Orthorhombic NbMo2Cu from first principles

This crystal was built from NbMo2Ir (Ama2; itself made from Mo3Ir by substitution) by replacing Ir by Cu.

Method
We optimised the atoms and lattice with plane-wave PBEsol, keeping the symmetry. For comparison we relaxed it with the hybrid HSE06, the machine-learned potential PET-OMAD-S and r2SCAN.

Computing times, on virtual CPUs of a shared AMD EPYC server
Method | k-points | One run
PBEsol | 8×8×8 | 86 s on 1 CPU
r2SCAN | 8×8×8 | 2.3 min on 1 CPU
HSE06 | 7×7×7 | 77 s on 8 CPUs
PET-OMAD-S | n/a | under 1 s on 1 CPU
One run is the wall time to compute the 8-atom cell from scratch, at fixed geometry with those k-points, plus any analysis of its bands, orbitals and charges, which differs between methods.

HSE06 tends to make a metal's bands too wide and its moments too large, so a GGA is often nearer to measurement. The density of states is a broadened average over interpolated bands, and can be 20% or more from the value at the Fermi level itself.

Structure
The crystal is orthorhombic, Ama2 (No. 40), with a = 4.923 Å, b = 6.956 Å, c = 6.964 Å. Its sites are Nb 4b (1/4, 0.128, 0.123); Mo 4b (1/4, 0.377, 0.373), 4a (0, 0, 0.505); Cu 4b (3/4, 0.250, 0.250).

Properties
Property | PBEsol | HSE06 | PET-OMAD-S | r2SCAN
Formation energy (eV/atom) | 0.113 | 0.210 | 0.119 | 0.127
Volume per atom (Å³) | 14.90 | 15.10 | 14.91 | 15.20
Bulk modulus (GPa) | 227 | n/a | 200 | n/a
Density of states at E_F (states/eV per atom) | 1.03 | 0.91 | n/a | 1.02
Shear modulus (GPa) | 86 | n/a | 73 | n/a
Debye temperature from elasticity (K) | 403 | n/a | 373 | n/a
Highest phonon at Γ (cm⁻¹) | 290 | n/a | 253 | n/a

It has no band gap in PBEsol, and the states at the Fermi level are mainly Mo d and Nb d. It has none in HSE06 either.

Stability
At 0 K, PBEsol finds no imaginary vibration in a supercell of 64 atoms, though r2SCAN finds an imaginary vibration in a supercell of 64 atoms, which may only come from too few k-points. In PBEsol it is unstable against its elements.